Tetragonal K3Re2OBr10 from first principles

The starting structure is that of Cs3Re2OCl10 (I4/mmm), with Cs replaced by K and Cl replaced by Br.

Method
The geometry is from PBEsol (VASP, 520 eV cutoff) under symmetry constraints. Values from the machine-learned potential MACE-MPA-0 follow a separate relaxation.

Computing times, on virtual CPUs of a shared server
Method | k-points | One run
PBEsol (VASP) | 5×5×5 | 3.7 min on 16 CPUs
MACE-MPA-0 | n/a | under 1 s on 1 CPU
One run is the wall time to compute the 16-atom cell from scratch, at fixed geometry with those k-points, plus any analysis of its bands, orbitals and charges, which differs between methods.

A machine-learned potential finds that this structure, once disturbed, distorts and gains at least 6 meV per atom. The density of states is a broadened average over interpolated bands, and can be 20% or more from the value at the Fermi level itself. PBEsol often misses the gap of magnetic compounds like this one. The formation energy's elemental references include the Br2 molecule. Bulk K3Re2OBr10 was computed with parallel spins. At its relaxed geometry under PBEsol, one antiparallel start ends about 35 meV per magnetic atom higher, and no other order was tried. The k-mesh alone can make changes of about 3% in the density of states, so its trend here is hardly resolved. A review of the runs doubts the density of states, as the average over energy may be far from the value at the Fermi level itself, and can even change the other way.

Structure
The crystal is tetragonal, I4/mmm (No. 139), with a = 7.379 Å, c = 17.679 Å. Its sites are O 2a (0, 0, 0); K 4d (0, 1/2, 1/4), 2b (0, 0, 1/2); Br 4e (0, 0, 0.2465), 16m (0.239, 0.239, 0.1122); Re 4e (0, 0, 0.1038).

Stability
At 0 K, MACE-MPA-0 finds a vibration that is very soft or unstable.

Properties
Property | Method and value
Formation energy (eV/atom) | PBEsol gives −1.083, MACE-MPA-0 gives −1.153
Spin moment per atom (μB) | PBEsol gives 0.19
Volume per atom (Å³) | PBEsol gives 30.08, MACE-MPA-0 gives 33.39
Bulk modulus (GPa) | MACE-MPA-0 gives 14
Density of states within 0.4 eV of E_F (states/eV per atom) | PBEsol gives 0.34

It has no band gap in PBEsol, and the states at the Fermi level are mainly Re d and Br p.